Relaxed structures: AlCu

Biaxial strain was applied to AlCu in the (001) plane. Positive strain is tensile. The atoms and the rest of the lattice relaxed, so that the only stress is the imposed one.

AlCu (C2/m), -2.4% biaxial strain in the (001) plane, relaxed in LDA (GPAW):
{"group": "C2/m", "cell": {"a": 11.561, "b": 3.926, "c": 6.838, "beta": 123.61}, "sites": [["Al", "2d", 0, 0.5, 0.5], ["Al", "4i", 0.1245, 0.5, 0.0046], ["Al", "4i", 0.1545, 0, 0.4592], ["Cu", "2a", 0, 0, 0], ["Cu", "4i", 0.1084, 0, 0.7721], ["Cu", "4i", 0.242, 0.5, 0.7601]]}

AlCu (C2/m), -1.2% biaxial strain in the (001) plane, relaxed in LDA (GPAW):
{"group": "C2/m", "cell": {"a": 11.703, "b": 3.975, "c": 6.805, "beta": 124.32}, "sites": [["Al", "2d", 0, 0.5, 0.5], ["Al", "4i", 0.1231, 0.5, 0.0049], ["Al", "4i", 0.1546, 0, 0.4592], ["Cu", "2a", 0, 0, 0], ["Cu", "4i", 0.1096, 0, 0.7733], ["Cu", "4i", 0.242, 0.5, 0.7601]]}

AlCu (C2/m), +1.2% biaxial strain in the (001) plane, relaxed in LDA (GPAW):
{"group": "C2/m", "cell": {"a": 11.778, "b": 4.071, "c": 6.764, "beta": 123.97}, "sites": [["Al", "2d", 0, 0.5, 0.5], ["Al", "4i", 0.1221, 0.5, 0.2381], ["Al", "4i", 0.1555, 0, 0.8507], ["Cu", "2a", 0, 0, 0], ["Cu", "4i", 0.1092, 0, 0.4466], ["Cu", "4i", 0.242, 0.5, 0.7239]]}

AlCu (C2/m), +2.4% biaxial strain in the (001) plane, relaxed in LDA (GPAW):
{"group": "C2/m", "cell": {"a": 11.708, "b": 4.12, "c": 6.751, "beta": 123.01}, "sites": [["Al", "2d", 0, 0.5, 0.5], ["Al", "4i", 0.1218, 0.5, 0.2369], ["Al", "4i", 0.1561, 0, 0.8511], ["Cu", "2a", 0, 0, 0], ["Cu", "4i", 0.1081, 0, 0.4465], ["Cu", "4i", 0.2423, 0.5, 0.7241]]}

AlCu (C2/m), +2.4% biaxial strain in the (001) plane, other dimensions held, relaxed in LDA (GPAW):
{"group": "C2/m", "cell": {"a": 11.882, "b": 4.12, "c": 6.834, "beta": 123.84}, "sites": [["Al", "2d", 0, 0.5, 0.5], ["Al", "4i", 0.1223, 0.5, 0.2389], ["Al", "4i", 0.1553, 0, 0.85], ["Cu", "2a", 0, 0, 0], ["Cu", "4i", 0.1093, 0, 0.4465], ["Cu", "4i", 0.2423, 0.5, 0.7249]]}
